Crystal record: HfV3S3Se5 (P3m1)

HfV3S3Se5 was built from HfSn3S3Se5 (P3m1; itself made from SnSe2 by substitution) by replacing Sn by V.

The geometry is from rVV10 (our DFT code, 420 eV cutoff) under symmetry constraints. Single-point runs followed with r2SCAN+SOC (VASP).

Computing times, on virtual CPUs of a shared AMD EPYC server
Method | k-points | One run
rVV10 (our DFT code) | 9×9×1 | 65 s on 1 CPU
r2SCAN+SOC (VASP) | 9×9×1 | not given
r2SCAN+D3(BJ) (our DFT code) | 9×9×1 | 74 s on 1 CPU
HLE17 (VASP) | 9×9×1 | not given
HISS (our DFT code) | 5×5×1 | 2.8 min on 2 CPUs
PBEsol+DMFT (w2dynamics) | 12×12×2 | not given
One run is the wall time to compute the 12-atom cell from scratch, at fixed geometry with those k-points, plus any analysis of its bands, orbitals and charges, which differs between methods. DMFT's k-points and times are for primitive cells, which can have fewer atoms, and one run covers its bands and all the iterations of its loop.

The formation energy's elemental references include the S8 molecule. Bulk HfV3S3Se5 was computed with parallel spins. At its relaxed geometry under rVV10, the lower of two antiparallel starts ends within 15 meV per magnetic atom, so the true order is left open. The geometry comes from the rVV10 functional, which tends to make lattice constants too large, by up to about 3%.

The crystal is trigonal (P3m1). Its primitive cell in extended XYZ format, in Å:
12
Lattice="1.7482 3.0279 0 1.7482 -3.0279 0 0 0 -23.9292" pbc="T T T"
S 1.748 -1.009 -1.64
S 1.748 -1.009 -7.519
S 1.748 1.009 -16.375
Se 1.748 1.009 -4.634
Se 1.748 1.009 -10.411
Se 1.748 -1.009 -13.483
Se 1.748 1.009 -22.318
Se 1.748 -1.009 -19.259
V 0 0 -6.227
V 0 0 -11.947
V 0 0 -17.667
Hf 0 0 -0.131

At 0 K, rVV10 finds no imaginary vibration at the zone centre, though r2SCAN+D3(BJ) in our DFT code finds it unstable, with imaginary vibration at the zone centre (down to 42i cm⁻¹).

Property | rVV10 | r2SCAN+SOC
Formation energy (eV/atom) | −0.898 | n/a
Spin moment per atom (μB) | 0.26 | 0.26
Volume per atom (Å³) | 21.11 | n/a
Bulk modulus (GPa) | 38 | n/a

It has no band gap in rVV10, and the states at the Fermi level are mainly V d. The hybrid HSE06+D3(BJ) in our DFT code has no result, as its electronic state failed the program's own checks. The hybrid HSE06+D3(BJ) in the program VASP has no result, as it failed a test of convergence. Dynamical mean-field theory (PBEsol+DMFT in w2dynamics; U = 4.9 eV and J = 0.64 eV on V d; a static U of 3 eV on S p and 3 eV on Se p) describes the paramagnet at 600 K. Such results depend on U and J, and some true Mott insulators stay metals. The paramagnet is a Fermi liquid. It has a mass enhancement of 1.8 and unscreened d moments of up to 0.9 μB.